Crystal record: La3Sc3Hg2C2 (P-4m2)

This crystal was built from La3Sc3Tl2C2 (P-4m2; itself made from La3InC by substitution) by replacing Tl by Hg.

Method
PBEsol: plane-wave DFT (Quantum ESPRESSO), gave the structure
PET-MAD-S 1.6: machine-learned potential, relaxed for itself

Computing times, on virtual CPUs of a shared server
Method | k-points | One run
PBEsol (Quantum ESPRESSO) | 7×7×4 | 4 min on 8 CPUs
PET-MAD-S 1.6 | n/a | under 1 s on 1 CPU
One run is the wall time to compute the 10-atom cell from scratch, at fixed geometry with those k-points, plus any analysis of its bands, orbitals and charges, which differs between methods.

A machine-learned potential finds that this structure, once disturbed, distorts and gains at least 18 meV per atom. The density of states is a broadened average over interpolated bands, and can be 20% or more from the value at the Fermi level itself. The formation energy's elemental references include diamond-cubic C.

Structure
The crystal is tetragonal (P-4m2). Its primitive cell in POSCAR format:
La3Sc3Hg2C2
1.0
-4.7496 0 0
0 -4.7496 0
0 0 9.7942
C Sc La Hg
2 3 3 2
Direct
0.5 0.5 0.2213
0.5 0.5 0.7787
0.5 0 0.2134
0.5 0.5 0
0 0.5 0.7866
0 0.5 0.2649
0.5 0 0.7351
0.5 0.5 0.5
0 0 0
0 0 0.5

Stability
At 0 K, PET-MAD-S 1.6 finds a vibration that is very soft or unstable.

Properties
Property | Method and value
Formation energy (eV/atom) | PET-MAD-S 1.6 gives −0.422
Volume per atom (Å³) | PBEsol gives 22.09, PET-MAD-S 1.6 gives 23.05
Density of states at E_F (states/eV per atom) | PBEsol gives 0.78

It has no band gap in PBEsol, and the states at the Fermi level are mainly Sc d and La d.